Trigonal Rh4Pt from first principles

Rh4Pt was modelled from Rh4Ni (R-3m) by replacing Ni by Pt.

The geometry is from PBEsol (VASP, 450 eV cutoff) under symmetry constraints. Values from the machine-learned potential PET-OMat-S follow a separate relaxation.

Computing times, on virtual CPUs of a shared AMD EPYC server
Method | k-points | One run
PBEsol (VASP) | 16×16×16 | not given
r2SCAN (VASP) | 16×16×16 | not given
rMS-RPBEl (VASP) | 16×16×16 | not given
PET-OMat-S | n/a | under 1 s on 1 CPU
PBEsol+DMFT (w2dynamics) | 14×14×14 | 16 min on 8 CPUs
One run is the wall time to compute the 5-atom cell from scratch, at fixed geometry with those k-points, plus any analysis of its bands, orbitals and charges, which differs between methods. DMFT's k-points and times are for primitive cells, which can have fewer atoms, and one run covers its bands and all the iterations of its loop.

The density of states is a broadened average over interpolated bands, and can be 20% or more from the value at the Fermi level itself.

The crystal is trigonal, R-3m (No. 166, hexagonal axes), with a = 2.692 Å, c = 33.008 Å. Its sites are Pt 3a (0, 0, 0); Rh 6c (0, 0, 0.1996), 6c (0, 0, 0.4020).

Method | Formation energy (eV/atom) | Volume per atom (Å³) | Bulk modulus (GPa) | Density of states at E_F (states/eV per atom)
PBEsol | −0.003 | 13.81 | n/a | 1.37
PET-OMat-S | −0.006 | 14.36 | 244 | n/a

It has no band gap in PBEsol, and the states at the Fermi level are mainly Rh d. Dynamical mean-field theory (PBEsol+DMFT in w2dynamics; U = 4.5 eV and J = 0.67 eV on Rh d) describes the paramagnet at 600 K. Such results depend on U and J. The paramagnet is a Fermi liquid. It has a mass enhancement of 1.2 and no large unscreened d moment.

At 0 K, PET-OMat-S finds no imaginary vibration in a supercell of 80 atoms.